Trigonal MgCd4Hg3S8 from first principles

The starting structure is that of CdS (P6_3mc), with 3/8 of the Cd replaced by Hg and 1/8 of the Cd replaced by Mg in one ordered arrangement.

r2SCAN: meta-GGA DFT (our DFT code), gave the structure
HSE06: hybrid DFT (our DFT code), at the r2SCAN geometry

Computing times, on virtual CPUs of a shared AMD EPYC server
Method | k-points | One run
r2SCAN (our DFT code) | 7×7×1 | 82 s on 1 CPU
r2SCAN+D3(BJ) (our DFT code) | 7×7×1 | 52 s on 1 CPU
HSE06 (our DFT code) | 4×4×1 | 72 s on 2 CPUs
HISS (our DFT code) | 4×4×1 | 73 s on 2 CPUs
One run is the wall time to compute the 16-atom cell from scratch, at fixed geometry with those k-points, plus any analysis of its bands, orbitals and charges, which differs between methods.

Spin-orbit coupling is left out of the properties listed below, though the crystal holds Hg. The formation energy's elemental references include the S8 molecule. For the thermal conductivity, force constants were fitted to randomly displaced supercells, with k-meshes of their own, for the phonons' Boltzmann equation with three-phonon, four-phonon and isotope scattering. The crystal is perfect, ordered and at its 0 K volume, and conduction and scattering by electrons are left out. With r2SCAN or PBEsol, half of about 90 measured crystals came within a fifth and nine in ten within a factor of 2, not counting the softest and most anharmonic, for which no value is given. Heat that tunnels between modes is added, by Wigner's formula. A random alloy can conduct several times less than an ordered one, and tens of times less if its masses differ widely. A learned potential lacks long-range dipole forces, and is typically 10 to 25% from DFT.

The crystal is trigonal (P3m1). Its primitive cell in extended XYZ format, in Å:
16
Lattice="4.1584 0 0 -2.0792 3.6013 0 0 0 27.0309" pbc="T T T"
Mg 0 0 3.331
S 0 0 5.792
S 2.079 1.2 2.663
S 0 0 12.688
S 2.079 1.2 9.239
S 0 0 19.457
S 2.079 1.2 16.07
S 0 0 26.23
S 2.079 1.2 22.844
Cd 0 0 16.907
Cd 2.079 1.2 13.517
Cd 0 0 23.678
Cd 2.079 1.2 20.294
Hg 2.079 1.2 0.096
Hg 0 0 10.118
Hg 2.079 1.2 6.675

Method | Band gap (eV) | Formation energy (eV/atom) | Volume per atom (Å³) | Mean lattice thermal conductivity at 300 K (W/(m K))
r2SCAN | 0.76 | −0.703 | 25.30 | 2.22
HSE06 | 1.33 | n/a | n/a | n/a

In r2SCAN the gap is direct; the valence edge is mainly S p; the conduction edge is mainly Hg s and S s. Local-orbital LDA in the program CP2K disagrees on the band gap, giving 0.17 eV. LDA in the program VASP disagrees on the band gap, giving 0.23 eV.

At 0 K, r2SCAN finds no imaginary vibration at the zone centre.